Relaxed structures: Sr3NbN3

In Sr3NbN3, every Nb atom was replaced by V or Ta. Each began in the structure of Sr3NbN3, and the atoms and the lattice relaxed within its symmetry.

Sr3NbN3 (Cmcm), relaxed in HSE06 (VASP):
{"group": "Cmcm", "cell": {"a": 9.115, "b": 11.165, "c": 5.516}, "sites": [["N", "4c", 0, 0.1298, 0.25], ["N", "8g", 0.1917, 0.3778, 0.25], ["Nb", "4c", 0, 0.3037, 0.25], ["Sr", "4c", 0, 0.1081, 0.75], ["Sr", "8g", 0.2126, 0.3873, 0.75]]}

Sr3NbN3 (Cmcm), relaxed in vdW-DF2 (VASP):
{"group": "Cmcm", "cell": {"a": 9.277, "b": 11.423, "c": 5.608}, "sites": [["N", "4c", 0, 0.1295, 0.25], ["N", "8g", 0.1923, 0.379, 0.25], ["Nb", "4c", 0, 0.3039, 0.25], ["Sr", "4c", 0, 0.1082, 0.75], ["Sr", "8g", 0.2119, 0.3881, 0.75]]}

Sr3VN3 (Cmcm), relaxed in PBEsol (VASP):
{"group": "Cmcm", "cell": {"a": 8.826, "b": 10.81, "c": 5.371}, "sites": [["N", "4c", 0, 0.1313, 0.25], ["N", "8g", 0.1843, 0.371, 0.25], ["Sr", "4c", 0, 0.1096, 0.75], ["Sr", "8g", 0.2072, 0.3841, 0.75], ["V", "4c", 0, 0.2991, 0.25]]}

Sr3VN3 (Cmcm), relaxed in vdW-DF2 (VASP):
{"group": "Cmcm", "cell": {"a": 9.06, "b": 11.11, "c": 5.507}, "sites": [["N", "4c", 0, 0.1311, 0.25], ["N", "8g", 0.1832, 0.372, 0.25], ["Sr", "4c", 0, 0.1092, 0.75], ["Sr", "8g", 0.2078, 0.3845, 0.75], ["V", "4c", 0, 0.2993, 0.25]]}

Sr3TaN3 (Cmcm), relaxed in HSE06 (VASP):
{"group": "Cmcm", "cell": {"a": 9.114, "b": 11.161, "c": 5.532}, "sites": [["N", "4c", 0, 0.1295, 0.25], ["N", "8g", 0.1925, 0.3781, 0.25], ["Sr", "4c", 0, 0.1081, 0.75], ["Sr", "8g", 0.2124, 0.3874, 0.75], ["Ta", "4c", 0, 0.3038, 0.25]]}

Sr3TaN3 (Cmcm), relaxed in PBEsol (VASP):
{"group": "Cmcm", "cell": {"a": 9.062, "b": 11.104, "c": 5.474}, "sites": [["N", "4c", 0, 0.1294, 0.25], ["N", "8g", 0.1944, 0.3787, 0.25], ["Sr", "4c", 0, 0.1084, 0.75], ["Sr", "8g", 0.2118, 0.3873, 0.75], ["Ta", "4c", 0, 0.3044, 0.25]]}

Sr3TaN3 (Cmcm), relaxed in r2SCAN (VASP):
{"group": "Cmcm", "cell": {"a": 9.137, "b": 11.179, "c": 5.529}, "sites": [["N", "4c", 0, 0.1294, 0.25], ["N", "8g", 0.1931, 0.3781, 0.25], ["Sr", "4c", 0, 0.1081, 0.75], ["Sr", "8g", 0.2124, 0.3873, 0.75], ["Ta", "4c", 0, 0.3039, 0.25]]}

Sr3TaN3 (Cmcm), relaxed in vdW-DF2 (VASP):
{"group": "Cmcm", "cell": {"a": 9.272, "b": 11.419, "c": 5.623}, "sites": [["N", "4c", 0, 0.1295, 0.25], ["N", "8g", 0.1927, 0.3793, 0.25], ["Sr", "4c", 0, 0.1081, 0.75], ["Sr", "8g", 0.2117, 0.3883, 0.75], ["Ta", "4c", 0, 0.3039, 0.25]]}

Sr3VN3 (Cmcm), held on the lattice of Sr3NbN3, relaxed in HSE06 (VASP):
{"group": "Cmcm", "cell": {"a": 9.116, "b": 11.164, "c": 5.516}, "sites": [["N", "4c", 0, 0.1313, 0.25], ["N", "8g", 0.1781, 0.3678, 0.25], ["Sr", "4c", 0, 0.1083, 0.75], ["Sr", "8g", 0.21, 0.3831, 0.75], ["V", "4c", 0, 0.2964, 0.25]]}

Sr3VN3 (Cmcm), held on the lattice of Sr3NbN3, relaxed in PBEsol (VASP):
{"group": "Cmcm", "cell": {"a": 9.066, "b": 11.104, "c": 5.461}, "sites": [["N", "4c", 0, 0.1323, 0.25], ["N", "8g", 0.1796, 0.369, 0.25], ["Sr", "4c", 0, 0.109, 0.75], ["Sr", "8g", 0.2089, 0.3837, 0.75], ["V", "4c", 0, 0.2974, 0.25]]}

Sr3VN3 (Cmcm), held on the lattice of Sr3NbN3, relaxed in r2SCAN (VASP):
{"group": "Cmcm", "cell": {"a": 9.146, "b": 11.191, "c": 5.514}, "sites": [["N", "4c", 0, 0.1316, 0.25], ["N", "8g", 0.1788, 0.3685, 0.25], ["Sr", "4c", 0, 0.1086, 0.75], ["Sr", "8g", 0.2097, 0.3835, 0.75], ["V", "4c", 0, 0.2969, 0.25]]}

Sr3VN3 (Cmcm), held on the lattice of Sr3NbN3, relaxed in vdW-DF2 (VASP):
{"group": "Cmcm", "cell": {"a": 9.276, "b": 11.424, "c": 5.608}, "sites": [["N", "4c", 0, 0.1323, 0.25], ["N", "8g", 0.179, 0.3705, 0.25], ["Sr", "4c", 0, 0.1088, 0.75], ["Sr", "8g", 0.2091, 0.3845, 0.75], ["V", "4c", 0, 0.2979, 0.25]]}
